Relaxed structures: SnSSe

Sheets with different numbers of (0001) layers were taken from layered SnSSe, stacked as in the bulk. Each sheet stands free in vacuum, and its atoms and in-plane lattice relaxed.

SnSSe (P3m1), relaxed in PBE+D3(BJ) (VASP):
{"group": "P3m1", "cell": {"a": 3.753, "c": 11.845}, "sites": [["S", "1a", 0, 0, 0.7574], ["S", "1b", "1/3", "2/3", 0.9924], ["Se", "1b", "1/3", "2/3", 0.4978], ["Se", "1c", "2/3", "1/3", 0.2521], ["Sn", "1a", 0, 0, 0.1156], ["Sn", "1c", "2/3", "1/3", 0.6347]]}

A sheet of SnSSe (P3m1), 2 layers, relaxed in PBE+D3(BJ) (VASP):
6
Lattice="3.7483 0 0 -1.8741 3.2461 0 0 0 22.0437" pbc="T T F"
S 1.874 1.082 6.479
Sn 0 0 7.941
Se 0 2.164 9.563
Se 1.874 1.082 12.483
Sn 0 2.164 14.106
S 0 0 15.565

A sheet of SnSSe (P3m1), 3 layers, relaxed in PBE+D3(BJ) (VASP):
9
Lattice="3.7503 0 0 -1.8751 3.2478 0 0 0 27.8962" pbc="T T F"
S 1.875 1.083 6.478
Sn 0 0 7.94
Se 0 2.165 9.56
Se 1.875 1.083 12.471
Sn 0 2.165 14.092
S 0 0 15.547
S 1.875 1.083 18.339
Sn 0 0 19.798
Se 0 2.165 21.415

A sheet of SnSSe (P3m1), 4 layers, relaxed in PBE+D3(BJ) (VASP):
12
Lattice="3.7507 0 0 -1.8753 3.2482 0 0 0 33.8684" pbc="T T F"
S 1.875 1.083 6.473
Sn 0 0 7.935
Se 0 2.165 9.555
Se 1.875 1.083 12.465
Sn 0 2.165 14.086
S 0 0 15.541
S 1.875 1.083 18.329
Sn 0 0 19.788
Se 0 2.165 21.406
Se 1.875 1.083 24.315
Sn 0 2.165 25.936
S 0 0 27.395
